Relaxed structures: VB2

In VB2, every V atom was replaced by Mo or Hf. Each began in the structure of VB2, and the atoms and the lattice relaxed within its symmetry.

VB2 (P6/mmm), relaxed in vdW-DF-cx (Quantum ESPRESSO):
{"group": "P6/mmm", "cell": {"a": 2.981, "c": 3.001}, "sites": [["B", "2d", "1/3", "2/3", 0.5], ["V", "1a", 0, 0, 0]]}

MoB2 (P6/mmm), relaxed in vdW-DF-cx (Quantum ESPRESSO):
{"group": "P6/mmm", "cell": {"a": 3.014, "c": 3.305}, "sites": [["B", "2d", "1/3", "2/3", 0.5], ["Mo", "1a", 0, 0, 0]]}

HfB2 (P6/mmm), relaxed in vdW-DF-cx (Quantum ESPRESSO):
{"group": "P6/mmm", "cell": {"a": 3.125, "c": 3.458}, "sites": [["B", "2d", "1/3", "2/3", 0.5], ["Hf", "1a", 0, 0, 0]]}

MoB2 (P6/mmm), held on the lattice of VB2, relaxed in r2SCAN (VASP):
{"group": "P6/mmm", "cell": {"a": 2.987, "c": 3.018}, "sites": [["B", "2d", "1/3", "2/3", 0.5], ["Mo", "1a", 0, 0, 0]]}

MoB2 (P6/mmm), held on the lattice of VB2, relaxed in vdW-DF-cx (Quantum ESPRESSO):
{"group": "P6/mmm", "cell": {"a": 2.981, "c": 3.001}, "sites": [["B", "2d", "1/3", "2/3", 0.5], ["Mo", "1a", 0, 0, 0]]}

MoB2 (P6/mmm), held on the lattice of VB2, relaxed in SCAN (VASP):
{"group": "P6/mmm", "cell": {"a": 2.976, "c": 3.017}, "sites": [["B", "2d", "1/3", "2/3", 0.5], ["Mo", "1a", 0, 0, 0]]}
